Relaxed structures: CsLiGeF6

In CsLiGeF6, a fraction x of the Li atoms was replaced by Na. Every composition used one cell of 18 atoms with 2 of these sites, and the atoms and the lattice relaxed.

CsLiGeF6 (C2), relaxed in r2SCAN (VASP):
{"group": "C2", "cell": {"a": 5.136, "b": 8.91, "c": 6.518, "beta": 90.0}, "sites": [["Cs", "2a", 0, 0.9995, 0], ["F", "4c", 0.1223, 0.5155, 0.3405], ["F", "4c", 0.1661, 0.8032, 0.3405], ["F", "4c", 0.2121, 0.1812, 0.3402], ["Ge", "2b", 0, 0.6667, 0.5], ["Li", "2b", 0, 0.334, 0.5]]}

CsLiGeF6 (started in C2), relaxed in PBEsol (VASP):
{"group": "P312", "cell": {"a": 5.202, "c": 6.409}, "sites": [["Cs", "1a", 0, 0, 0], ["F", "6l", 0.3959, 0.0328, 0.6631], ["Ge", "1f", "2/3", "1/3", 0.5], ["Li", "1d", "1/3", "2/3", 0.5]]}

Cs2NaLiGe2F12 (C2), relaxed in PBEsol (VASP) (doubtful: the result may have an error that comes from the set-up or the analysis):
{"group": "C2", "cell": {"a": 13.588, "b": 9.485, "c": 5.394, "beta": 113.08}, "sites": [["Cs", "4c", 0.2461, 0.7518, 0.7596], ["F", "4c", 0.0809, 0.4103, 0.3015], ["F", "4c", 0.0814, 0.943, 0.7994], ["F", "4c", 0.0833, 0.0622, 0.2397], ["F", "4c", 0.0841, 0.257, 0.6997], ["F", "4c", 0.0855, 0.7924, 0.2015], ["F", "4c", 0.0868, 0.5312, 0.7283], ["Ge", "2a", 0, 0.9335, 0], ["Ge", "2b", 0, 0.3991, 0.5], ["Li", "2b", 0, 0.0843, 0.5], ["Na", "2a", 0, 0.5876, 0]]}

CsNaGeF6 (C2), relaxed in r2SCAN (VASP):
{"group": "C2", "cell": {"a": 5.61, "b": 9.71, "c": 6.211, "beta": 90.07}, "sites": [["Cs", "2a", 0, 0, 0], ["F", "4c", 0.1211, 0.4693, 0.6678], ["F", "4c", 0.1438, 0.2049, 0.6678], ["F", "4c", 0.236, 0.8258, 0.6679], ["Ge", "2b", 0, 0.3333, 0.5], ["Na", "2b", 0, 0.6668, 0.5]]}

CsNaGeF6 (C2), relaxed in PBEsol (VASP):
{"group": "C2", "cell": {"a": 5.669, "b": 9.823, "c": 6.095, "beta": 90.03}, "sites": [["Cs", "2a", 0, 0, 0], ["F", "4c", 0.1204, 0.5317, 0.3283], ["F", "4c", 0.142, 0.7944, 0.3283], ["F", "4c", 0.237, 0.1739, 0.3285], ["Ge", "2b", 0, 0.6667, 0.5], ["Na", "2b", 0, 0.3334, 0.5]]}
